Computed properties of TiRh3In2 (Cmmm)

The starting structure is a calculated one from the Alexandria database (agm005706309).

VASP relaxed the cell in r2SCAN, with PBE PAW potentials (Ti_sv, Rh_pv, In_d), a 450 eV cutoff, Gaussian smearing of 0.1 eV. That geometry also served for BLYP (Quantum ESPRESSO). A copy was also relaxed with PBEsol (VASP) and the machine-learned potential MACE-MPA-0.

Computing times, on virtual CPUs of a shared Intel Xeon server
Method | k-points | One run
r2SCAN (VASP) | 9×9×5 | not given
PBEsol (VASP) | 9×9×5 | not given
BLYP (Quantum ESPRESSO) | 9×9×5 | 6.5 min on 12 CPUs
r2SCAN+rVV10 (VASP) | 9×9×5 | not given
TM (VASP) | 9×9×5 | not given
MACE-MPA-0 | n/a | under 1 s on 1 CPU
One run is the wall time to compute the 12-atom cell from scratch, at fixed geometry with those k-points, plus any analysis of its bands, orbitals and charges, which differs between methods.

Optical values are for the mean permittivity over polarisations, from direct transitions, broadened by 0.1 eV or more, and lack excitons, local fields and phonons. They have a k-mesh of their own (12×12×8), which can leave them a few per cent off. Free electrons have Gaussian fillings of 0.2 eV here, and an assumed damping of 0.1 eV. In tests on known metals, the reflectance of orange or red light was typically 5 points off, but up to 30 in coloured ones such as copper and gold. In tests on known crystals, the index and extinction at 193 nm were typically 0.1 off, and at times 0.6. The density of states is a broadened average over interpolated bands, and can be 20% or more from the value at the Fermi level itself.

Orthorhombic, Cmmm (No. 65), with a = 4.323 Å, b = 12.982 Å, c = 6.830 Å
Ti 4i (0, 0.1634, 0)
Rh 4k (0, 0, 0.244), 8n (0, 0.3281, 0.226)
In 2b (0, 1/2, 0), 2c (0, 1/2, 1/2), 4j (0, 0.1690, 1/2)

Formation energy (eV/atom): r2SCAN gives −0.674, PBEsol gives −0.596, MACE-MPA-0 gives −0.595
Volume per atom (Å³): r2SCAN gives 15.97, PBEsol gives 15.66, MACE-MPA-0 gives 16.49
Reflectance at 589 nm (%): r2SCAN gives 49.5, PBEsol gives 52.4
Refractive index at 589 nm: r2SCAN gives 4.11, PBEsol gives 4.28
Extinction coefficient at 193 nm: r2SCAN gives 2.12, PBEsol gives 2.16
Bulk modulus (GPa): MACE-MPA-0 gives 142
Density of states within 0.4 eV of E_F (states/eV per atom): r2SCAN gives 0.46, PBEsol gives 0.49, BLYP gives 0.52

It has no band gap in r2SCAN, and the states at the Fermi level are mainly Rh d.

At 0 K, MACE-MPA-0 finds no imaginary vibration at the zone centre.